Relaxed structures: TaRu2Al

The amount of Ge in TaRu2Al was varied, by putting it in place of one Al atom in cells of 32 and 16 atoms. In each cell the atoms and the lattice relaxed.

Ge substituting for Al in TaRu2Al (P4/mmm), 12.5% Ge, relaxed in PBE (GPAW):
{"group": "I4/mmm", "cell": {"a": 8.817, "c": 12.198}, "sites": [["Al", "2b", 0, 0, 0.5], ["Al", "4c", 0, 0.5, 0], ["Al", "8h", 0.2473, 0.2473, 0.5], ["Ge", "2a", 0, 0, 0], ["Ru", "16n", 0, 0.2485, 0.1214], ["Ru", "16n", 0, 0.2501, 0.3775], ["Ta", "4d", 0, 0.5, 0.25], ["Ta", "4e", 0, 0, 0.2508], ["Ta", "8f", 0.25, 0.25, 0.25]]}

Ge substituting for Al in TaRu2Al (P4/mmm), 25% Ge, relaxed in PBE (GPAW):
{"group": "I4/mmm", "cell": {"a": 6.229, "c": 12.214}, "sites": [["Al", "2a", 0, 0, 0], ["Al", "4c", 0, 0.5, 0], ["Ge", "2b", 0, 0, 0.5], ["Ru", "16m", 0.2483, 0.2483, 0.3789], ["Ta", "4d", 0, 0.5, 0.25], ["Ta", "4e", 0, 0, 0.2476]]}
